Relaxed structures: WGe2SiO8

In WGe2SiO8, every Ge atom was replaced by C or Hf. Each began in the structure of WGe2SiO8, and the atoms and the lattice relaxed within its symmetry.

WGe2SiO8 (P3), unstable to distortion according to a learned potential, relaxed in rev-vdW-DF2 (VASP):
{"group": "P3", "cell": {"a": 5.193, "c": 10.333}, "sites": [["Ge", "1c", "2/3", "1/3", 0.6018], ["Ge", "1c", "2/3", "1/3", 0.9548], ["O", "1b", "1/3", "2/3", 0.2244], ["O", "1c", "2/3", "1/3", 0.7867], ["O", "3d", 0.0104, 0.3982, 0.0181], ["O", "3d", 0.0169, 0.6668, 0.4701], ["Si", "1b", "1/3", "2/3", 0.0636], ["W", "1b", "1/3", "2/3", 0.4043]]}

WHf2SiO8 (P3), held on the lattice of WGe2SiO8, relaxed in rev-vdW-DF2 (VASP):
{"group": "P3", "cell": {"a": 5.194, "c": 10.332}, "sites": [["Hf", "1c", "2/3", "1/3", 0.5685], ["Hf", "1c", "2/3", "1/3", 0.9443], ["O", "1b", "1/3", "2/3", 0.2264], ["O", "1c", "2/3", "1/3", 0.7575], ["O", "3d", 0.0156, 0.6776, 0.494], ["O", "3d", 0.0335, 0.3778, 0.0148], ["Si", "1b", "1/3", "2/3", 0.0682], ["W", "1b", "1/3", "2/3", 0.4086]]}
